Relaxed structures: La6InAu11Ag3Ga9

A second In atom was put on Au sites at different distances from the first, in In-doped La2Au4AgGa3. All runs used one cell of 30 atoms, in which the atoms and the lattice relaxed.

La6InAu11Ag3Ga9 (C222), relaxed in PBEsol:
{"group": "C222", "cell": {"a": 6.21, "b": 19.128, "c": 10.547}, "sites": [["Ag", "2a", 0, 0, 0], ["Ag", "4g", 0, 0.3162, 0], ["Au", "2c", 0, 0.5, 0.5], ["Au", "4h", 0, 0.1545, 0.5], ["Au", "4h", 0, 0.3426, 0.5], ["Au", "4k", 0.25, 0.25, 0.8325], ["Au", "8l", 0.242, 0.4105, 0.1211], ["Ga", "2b", 0, 0.5, 0], ["Ga", "4g", 0, 0.1753, 0], ["Ga", "4k", 0.25, 0.25, 0.5992], ["Ga", "8l", 0.2361, 0.4182, 0.3548], ["In", "2d", 0, 0, 0.5], ["La", "4k", 0.25, 0.25, 0.2672], ["La", "8l", 0.2468, 0.0852, 0.7638]]}

La6InAu11Ag3Ga9 (C222), relaxed in r2SCAN:
{"group": "C222", "cell": {"a": 6.322, "b": 19.291, "c": 10.564}, "sites": [["Ag", "2a", 0, 0, 0], ["Ag", "4g", 0, 0.3184, 0], ["Au", "2c", 0, 0.5, 0.5], ["Au", "4h", 0, 0.1558, 0.5], ["Au", "4h", 0, 0.3405, 0.5], ["Au", "4k", 0.25, 0.25, 0.837], ["Au", "8l", 0.2432, 0.4114, 0.1221], ["Ga", "2b", 0, 0.5, 0], ["Ga", "4g", 0, 0.174, 0], ["Ga", "4k", 0.25, 0.25, 0.6027], ["Ga", "8l", 0.2355, 0.4174, 0.3574], ["In", "2d", 0, 0, 0.5], ["La", "4k", 0.25, 0.25, 0.2657], ["La", "8l", 0.2477, 0.0848, 0.7607]]}

La6In2Au10Ag3Ga9 (C2), close pair, relaxed in PBEsol:
{"group": "C2", "cell": {"a": 6.221, "b": 19.192, "c": 10.6, "beta": 90.41}, "sites": [["Ag", "2a", 0, 0.0028, 0], ["Ag", "2a", 0, 0.3177, 0], ["Ag", "2a", 0, 0.6784, 0], ["Au", "2b", 0, 0.1495, 0.5], ["Au", "2b", 0, 0.3434, 0.5], ["Au", "2b", 0, 0.4971, 0.5], ["Au", "2b", 0, 0.6681, 0.5], ["Au", "4c", 0.2434, 0.4125, 0.1168], ["Au", "4c", 0.2439, 0.5893, 0.8718], ["Au", "4c", 0.2468, 0.75, 0.1595], ["Ga", "2a", 0, 0.1737, 0], ["Ga", "2a", 0, 0.5035, 0], ["Ga", "2a", 0, 0.8248, 0], ["Ga", "4c", 0.2201, 0.2458, 0.6101], ["Ga", "4c", 0.2224, 0.5832, 0.6389], ["Ga", "4c", 0.2349, 0.4194, 0.3495], ["In", "2b", 0, 0.0005, 0.5], ["In", "2b", 0, 0.839, 0.5], ["La", "4c", 0.2435, 0.0854, 0.7617], ["La", "4c", 0.2469, 0.9158, 0.2326], ["La", "4c", 0.248, 0.7494, 0.741]]}

La6In2Au10Ag3Ga9 (C2), close pair, relaxed in r2SCAN:
{"group": "C2", "cell": {"a": 6.335, "b": 19.308, "c": 10.642, "beta": 90.47}, "sites": [["Ag", "2a", 0, 0.0051, 0], ["Ag", "2a", 0, 0.3243, 0], ["Ag", "2a", 0, 0.6697, 0], ["Au", "2b", 0, 0.1527, 0.5], ["Au", "2b", 0, 0.3406, 0.5], ["Au", "2b", 0, 0.4944, 0.5], ["Au", "2b", 0, 0.6773, 0.5], ["Au", "4c", 0.2451, 0.5863, 0.8628], ["Au", "4c", 0.2476, 0.7487, 0.1455], ["Au", "4c", 0.2487, 0.4155, 0.1196], ["Ga", "2a", 0, 0.1684, 0], ["Ga", "2a", 0, 0.504, 0], ["Ga", "2a", 0, 0.8278, 0], ["Ga", "4c", 0.2155, 0.586, 0.6291], ["Ga", "4c", 0.2166, 0.2467, 0.622], ["Ga", "4c", 0.241, 0.4173, 0.3531], ["In", "2b", 0, 0.0007, 0.5], ["In", "2b", 0, 0.8344, 0.5], ["La", "4c", 0.2443, 0.0844, 0.7543], ["La", "4c", 0.2473, 0.7492, 0.7482], ["La", "4c", 0.2498, 0.4162, 0.7628]]}

La6In2Au10Ag3Ga9 (C2), middle pair, relaxed in PBEsol:
{"group": "C2", "cell": {"a": 6.253, "b": 18.962, "c": 10.668, "beta": 90.0}, "sites": [["Ag", "2a", 0, 0.333, 0], ["Ag", "2a", 0, 0.677, 0], ["Ag", "2a", 0, 0.99, 0], ["Au", "2b", 0, 0.1601, 0.5], ["Au", "2b", 0, 0.3336, 0.5], ["Au", "2b", 0, 0.5063, 0.5], ["Au", "2b", 0, 0.8335, 0.5], ["Au", "4c", 0.2458, 0.4131, 0.1446], ["Au", "4c", 0.2459, 0.2534, 0.8547], ["Au", "4c", 0.2498, 0.5834, 0.8853], ["Ga", "2a", 0, 0.1743, 0], ["Ga", "2a", 0, 0.4925, 0], ["Ga", "2a", 0, 0.8332, 0], ["Ga", "4c", 0.2379, 0.2503, 0.6248], ["Ga", "4c", 0.2382, 0.4165, 0.3744], ["Ga", "4c", 0.2499, 0.5833, 0.654], ["In", "2b", 0, 0.0058, 0.5], ["In", "2b", 0, 0.6607, 0.5], ["La", "4c", 0.2475, 0.7513, 0.7476], ["La", "4c", 0.2476, 0.9153, 0.2518], ["La", "4c", 0.2499, 0.0834, 0.7685]]}

La6In2Au10Ag3Ga9 (P2), far pair, relaxed in PBEsol:
{"group": "P2", "cell": {"a": 6.253, "b": 10.521, "c": 10.089, "beta": 107.83}, "sites": [["Ag", "1a", 0, 0.0094, 0], ["Ag", "2e", 0.3352, 0.9943, 0.6325], ["Au", "1c", 0.5, 0.4961, 0], ["Au", "1d", 0.5, 0.1718, 0.5], ["Au", "2e", 0.1524, 0.5009, 0.3085], ["Au", "2e", 0.1719, 0.1183, 0.8149], ["Au", "2e", 0.3397, 0.8762, 0.1701], ["Au", "2e", 0.3405, 0.5005, 0.6855], ["Ga", "1b", 0, 0.5965, 0.5], ["Ga", "1c", 0.5, 0.003, 0], ["Ga", "1d", 0.5, 0.4039, 0.5], ["Ga", "2e", 0.1798, 0.3533, 0.8354], ["Ga", "2e", 0.1889, 0.0042, 0.344], ["Ga", "2e", 0.3454, 0.6422, 0.1638], ["In", "1a", 0, 0.4981, 0], ["In", "1b", 0, 0.8429, 0.5], ["La", "1b", 0, 0.2648, 0.5], ["La", "1d", 0.5, 0.7266, 0.5], ["La", "2e", 0.1696, 0.7631, 0.8391], ["La", "2e", 0.3335, 0.2404, 0.1704]]}

La6In2Au10Ag3Ga9 (P2), far pair, relaxed in r2SCAN:
{"group": "P2", "cell": {"a": 6.345, "b": 10.59, "c": 10.168, "beta": 107.93}, "sites": [["Ag", "1a", 0, 0.008, 0], ["Ag", "2e", 0.3366, 0.9944, 0.6367], ["Au", "1c", 0.5, 0.4965, 0], ["Au", "1d", 0.5, 0.168, 0.5], ["Au", "2e", 0.1531, 0.5011, 0.3108], ["Au", "2e", 0.1728, 0.1203, 0.818], ["Au", "2e", 0.3383, 0.8743, 0.1688], ["Au", "2e", 0.3394, 0.5003, 0.6818], ["Ga", "1b", 0, 0.6002, 0.5], ["Ga", "1c", 0.5, 0.0019, 0], ["Ga", "1d", 0.5, 0.4003, 0.5], ["Ga", "2e", 0.1797, 0.3559, 0.8338], ["Ga", "2e", 0.1869, 0.0047, 0.3404], ["Ga", "2e", 0.3458, 0.6399, 0.1652], ["In", "1a", 0, 0.4977, 0], ["In", "1b", 0, 0.8479, 0.5], ["La", "1b", 0, 0.2646, 0.5], ["La", "1d", 0.5, 0.7274, 0.5], ["La", "2e", 0.1708, 0.7601, 0.8387], ["La", "2e", 0.3345, 0.2427, 0.1701]]}

La2Au4AgGa3 (C222), relaxed in PBEsol:
{"group": "C222", "cell": {"a": 6.252, "b": 19.076, "c": 10.419}, "sites": [["Ag", "2a", 0, 0, 0], ["Ag", "4g", 0, 0.3189, 0], ["Au", "2c", 0, 0.5, 0.5], ["Au", "2d", 0, 0, 0.5], ["Au", "4h", 0, 0.156, 0.5], ["Au", "4h", 0, 0.3439, 0.5], ["Au", "4k", 0.25, 0.25, 0.8352], ["Au", "8l", 0.2443, 0.4112, 0.1257], ["Ga", "2b", 0, 0.5, 0], ["Ga", "4g", 0, 0.1745, 0], ["Ga", "4k", 0.25, 0.25, 0.5992], ["Ga", "8l", 0.2494, 0.4224, 0.3626], ["La", "4k", 0.25, 0.25, 0.2635], ["La", "8l", 0.2492, 0.0849, 0.7603]]}
